Relaxed structures: CaAu2Si2

In CaAu2Si2, a fraction x of the Ca atoms was replaced by Ba. Every composition used one cell of 10 atoms with 2 of these sites, and the atoms and the lattice relaxed.

CaAu2Si2 (Fmmm), relaxed in r2SCAN (our DFT code):
{"group": "Fmmm", "cell": {"a": 6.113, "b": 6.131, "c": 10.06}, "sites": [["Au", "8f", 0.25, 0.25, 0.25], ["Ca", "4a", 0, 0, 0], ["Si", "8i", 0, 0, 0.3851]]}

CaAu2Si2 (Fmmm), relaxed in PBEsol (our DFT code):
{"group": "Fmmm", "cell": {"a": 6.077, "b": 6.094, "c": 10.001}, "sites": [["Au", "8f", 0.25, 0.25, 0.25], ["Ca", "4a", 0, 0, 0], ["Si", "8i", 0, 0, 0.3845]]}

CaAu2Si2 (Fmmm), relaxed in TM (VASP):
{"group": "Fmmm", "cell": {"a": 6.044, "b": 6.053, "c": 10.08}, "sites": [["Au", "8f", 0.25, 0.25, 0.25], ["Ca", "4a", 0, 0, 0], ["Si", "8i", 0, 0, 0.3862]]}

CaAu2Si2 (Fmmm), relaxed in HSEsol (our DFT code):
{"group": "Fmmm", "cell": {"a": 6.058, "b": 6.08, "c": 10.009}, "sites": [["Au", "8f", 0.25, 0.25, 0.25], ["Ca", "4a", 0, 0, 0], ["Si", "8i", 0, 0, 0.3851]]}

CaAu2Si2 (Fmmm), relaxed in HSE06 (our DFT code):
{"group": "Fmmm", "cell": {"a": 6.12, "b": 6.137, "c": 10.07}, "sites": [["Au", "8f", 0.25, 0.25, 0.25], ["Ca", "4a", 0, 0, 0], ["Si", "8i", 0, 0, 0.3853]]}

BaCaAu4Si4 (Cmmm), relaxed in PBEsol (our DFT code):
{"group": "Cmmm", "cell": {"a": 6.222, "b": 10.059, "c": 6.263}, "sites": [["Au", "8m", 0.25, 0.25, 0.2586], ["Ba", "2a", 0, 0, 0], ["Ca", "2c", 0, 0.5, 0.5], ["Si", "4i", 0, 0.3798, 0], ["Si", "4j", 0, 0.1173, 0.5]]}

BaCaAu4Si4 (Cmmm), relaxed in TM (VASP):
{"group": "Cmmm", "cell": {"a": 6.202, "b": 10.129, "c": 6.222}, "sites": [["Au", "8m", 0.25, 0.25, 0.2576], ["Ba", "2a", 0, 0, 0], ["Ca", "2c", 0, 0.5, 0.5], ["Si", "4i", 0, 0.382, 0], ["Si", "4j", 0, 0.1157, 0.5]]}

BaCaAu4Si4 (Cmmm), relaxed in HSEsol (our DFT code):
{"group": "Cmmm", "cell": {"a": 6.201, "b": 10.091, "c": 6.24}, "sites": [["Au", "8m", 0.25, 0.25, 0.2586], ["Ba", "2a", 0, 0, 0], ["Ca", "2c", 0, 0.5, 0.5], ["Si", "4i", 0, 0.3812, 0], ["Si", "4j", 0, 0.1162, 0.5]]}

BaCaAu4Si4 (Cmmm), relaxed in HSE06 (our DFT code):
{"group": "Cmmm", "cell": {"a": 6.266, "b": 10.159, "c": 6.303}, "sites": [["Au", "8m", 0.25, 0.25, 0.259], ["Ba", "2a", 0, 0, 0], ["Ca", "2c", 0, 0.5, 0.5], ["Si", "4i", 0, 0.3817, 0], ["Si", "4j", 0, 0.1159, 0.5]]}

BaAu2Si2 (Fmmm), relaxed in r2SCAN (our DFT code):
{"group": "Fmmm", "cell": {"a": 6.452, "b": 6.455, "c": 10.223}, "sites": [["Au", "8f", 0.25, 0.25, 0.25], ["Ba", "4a", 0, 0, 0], ["Si", "8i", 0, 0, 0.3791]]}

BaAu2Si2 (Fmmm), relaxed in PBEsol (our DFT code):
{"group": "Fmmm", "cell": {"a": 6.363, "b": 6.37, "c": 10.173}, "sites": [["Au", "8f", 0.25, 0.25, 0.25], ["Ba", "4a", 0, 0, 0], ["Si", "8i", 0, 0, 0.3788]]}

BaAu2Si2 (Fmmm), relaxed in TM (VASP):
{"group": "Fmmm", "cell": {"a": 6.349, "b": 6.353, "c": 10.209}, "sites": [["Au", "8f", 0.25, 0.25, 0.25], ["Ba", "4a", 0, 0, 0], ["Si", "8i", 0, 0, 0.3805]]}

BaAu2Si2 (Fmmm), relaxed in HSEsol (our DFT code):
{"group": "Fmmm", "cell": {"a": 6.352, "b": 6.354, "c": 10.193}, "sites": [["Au", "8f", 0.25, 0.25, 0.25], ["Ba", "4a", 0, 0, 0], ["Si", "8i", 0, 0, 0.38]]}

BaAu2Si2 (Fmmm), relaxed in HSE06 (our DFT code):
{"group": "Fmmm", "cell": {"a": 6.422, "b": 6.424, "c": 10.266}, "sites": [["Au", "8f", 0.25, 0.25, 0.25], ["Ba", "4a", 0, 0, 0], ["Si", "8i", 0, 0, 0.3805]]}
